Relaxed structures: Zr3AlO

One point defect at a time was put into Zr3AlO: Zr vacancy (15-fold site); Al interstitial. The perfect cell has 30 atoms. Its lattice was held, and the atoms relaxed.

Zr3AlO (Cmcm), relaxed in r2SCAN+SOC:
{"group": "Cmcm", "cell": {"a": 3.39, "b": 11.432, "c": 8.902}, "sites": [["Al", "4c", 0, 0.2552, 0.75], ["O", "4a", 0, 0, 0], ["Zr", "4c", 0, 0.0465, 0.25], ["Zr", "8f", 0, 0.3674, 0.0458]]}

A neutral Zr vacancy (15-fold site) in Zr3AlO (Cmcm), 30-atom cell, relaxed in r2SCAN:
29
Lattice="5.0836 5.7154 0 -5.0836 5.7154 0 0 0 8.9013" pbc="T T T"
O 1.695 5.684 0.028
O -1.606 5.784 0.005
O 4.995 5.784 0.005
Zr -0.009 4.209 0.379
Zr 3.398 4.209 0.379
Zr -0.036 0.54 2.186
Al 1.695 2.782 2.205
Al -1.891 2.877 2.163
Zr 1.695 6.159 2.249
Zr -1.658 6.256 2.186
Al 0.197 8.592 2.163
Zr -0.048 4.181 4.02
Zr 3.437 4.181 4.02
Zr -3.389 4.232 4.176
O 0.008 0.008 4.485
O -1.702 5.724 4.485
O 1.695 5.69 4.462
Zr -3.389 7.226 4.837
Zr 0.016 7.221 4.833
Zr 3.373 7.221 4.833
Al -0.002 2.895 6.692
Zr -1.665 5.185 6.729
Zr 1.695 5.175 6.67
Al -1.693 8.611 6.692
Al 1.695 8.629 6.677
Zr -0.03 10.901 6.729
Zr -3.389 7.148 8.521
Zr 0.033 7.213 8.487
Zr 3.356 7.213 8.487

A neutral Zr vacancy (15-fold site) in Zr3AlO (Cmcm), 30-atom cell, relaxed in PBEsol:
29
Lattice="5.054 5.6365 0 -5.054 5.6365 0 0 0 8.8724" pbc="T T T"
O 1.685 5.611 0.025
O -1.615 5.684 0.013
O 4.984 5.684 0.013
Zr -0.006 4.169 0.361
Zr 3.375 4.169 0.361
Zr -0.03 0.514 2.176
Al 1.685 2.76 2.196
Al -1.873 2.853 2.156
Zr 1.685 6.056 2.241
Zr -1.655 6.15 2.176
Al 0.188 8.49 2.156
Zr -0.046 4.143 4.028
Zr 3.415 4.143 4.028
Zr -3.369 4.186 4.175
O 1.685 5.606 4.445
O 0.005 0.011 4.464
O -1.69 5.648 4.464
Zr -3.369 7.113 4.797
Zr 0.019 7.105 4.798
Zr 3.35 7.105 4.798
Al -0.001 2.84 6.666
Zr -1.664 5.135 6.711
Zr 1.685 5.13 6.652
Al -1.684 8.476 6.666
Al 1.685 8.499 6.659
Zr -0.02 10.772 6.711
Zr -3.369 7.035 8.506
Zr 0.034 7.107 8.476
Zr 3.336 7.107 8.476

A neutral Zr vacancy (15-fold site) in Zr3AlO (Cmcm), 30-atom cell, relaxed in r2SCAN+SOC:
29
Lattice="5.0843 5.7158 0 -5.0843 5.7158 0 0 0 8.9021" pbc="T T T"
O 1.695 5.683 0.029
O -1.606 5.784 0.005
O 4.996 5.784 0.005
Zr -0.009 4.209 0.378
Zr 3.398 4.209 0.378
Zr -0.036 0.54 2.186
Al 1.695 2.782 2.205
Al -1.891 2.877 2.164
Zr 1.695 6.16 2.249
Zr -1.659 6.255 2.186
Al 0.196 8.592 2.164
Zr -0.049 4.183 4.02
Zr 3.438 4.183 4.02
Zr -3.39 4.233 4.177
O -5.076 5.724 4.486
O -1.703 5.724 4.486
O 1.695 5.691 4.462
Zr -3.39 7.226 4.838
Zr 0.017 7.221 4.833
Zr 3.372 7.221 4.833
Al -0.002 2.895 6.693
Zr -1.666 5.186 6.73
Zr 1.695 5.175 6.671
Al -1.693 8.611 6.693
Al 1.695 8.629 6.677
Zr -0.029 10.902 6.73
Zr -3.39 7.15 8.522
Zr 0.034 7.214 8.488
Zr 3.356 7.214 8.488

A neutral Al interstitial in Zr3AlO (Cmcm), 30-atom cell, relaxed in r2SCAN:
{"group": "Amm2", "cell": {"a": 8.901, "b": 10.167, "c": 11.431}, "sites": [["Al", "2a", 0, 0, 0.4071], ["Al", "2a", 0, 0, 0.8639], ["Al", "2b", 0.5, 0, 0.9201], ["Al", "4d", 0, 0.216, 0.9376], ["Al", "4e", 0.5, 0.1777, 0.4127], ["O", "4c", 0.2578, 0, 0.664], ["O", "8f", 0.2512, 0.1692, 0.1687], ["Zr", "2a", 0, 0, 0.6473], ["Zr", "2b", 0.5, 0, 0.6186], ["Zr", "4c", 0.1993, 0, 0.0425], ["Zr", "4c", 0.2979, 0, 0.2969], ["Zr", "4d", 0, 0.1718, 0.21], ["Zr", "4e", 0.5, 0.1666, 0.1249], ["Zr", "8f", 0.2305, 0.1658, 0.5349], ["Zr", "8f", 0.2773, 0.1603, 0.8004]]}

A neutral Al interstitial in Zr3AlO (Cmcm), 30-atom cell, relaxed in PBEsol:
{"group": "Amm2", "cell": {"a": 8.872, "b": 10.108, "c": 11.273}, "sites": [["Al", "2a", 0, 0, 0.4061], ["Al", "2a", 0, 0, 0.8658], ["Al", "2b", 0.5, 0, 0.9183], ["Al", "4d", 0, 0.2185, 0.9388], ["Al", "4e", 0.5, 0.1778, 0.4107], ["O", "4c", 0.2561, 0, 0.6644], ["O", "8f", 0.2511, 0.1693, 0.1688], ["Zr", "2a", 0, 0, 0.6466], ["Zr", "2b", 0.5, 0, 0.6225], ["Zr", "4c", 0.2025, 0, 0.0438], ["Zr", "4c", 0.2957, 0, 0.2954], ["Zr", "4d", 0, 0.1713, 0.2074], ["Zr", "4e", 0.5, 0.1663, 0.1265], ["Zr", "8f", 0.2335, 0.1656, 0.5364], ["Zr", "8f", 0.2747, 0.1608, 0.799]]}

A neutral Al interstitial in Zr3AlO (Cmcm), 30-atom cell, relaxed in r2SCAN+SOC:
{"group": "Amm2", "cell": {"a": 8.902, "b": 10.169, "c": 11.432}, "sites": [["Al", "2a", 0, 0, 0.4071], ["Al", "2a", 0, 0, 0.8639], ["Al", "2b", 0.5, 0, 0.9201], ["Al", "4d", 0, 0.2159, 0.9377], ["Al", "4e", 0.5, 0.1777, 0.4127], ["O", "4c", 0.2577, 0, 0.664], ["O", "8f", 0.2512, 0.1691, 0.1687], ["Zr", "2a", 0, 0, 0.6473], ["Zr", "2b", 0.5, 0, 0.6187], ["Zr", "4c", 0.1993, 0, 0.0425], ["Zr", "4c", 0.2978, 0, 0.2968], ["Zr", "4d", 0, 0.1718, 0.21], ["Zr", "4e", 0.5, 0.1667, 0.1249], ["Zr", "8f", 0.2306, 0.1658, 0.5349], ["Zr", "8f", 0.2772, 0.1603, 0.8003]]}
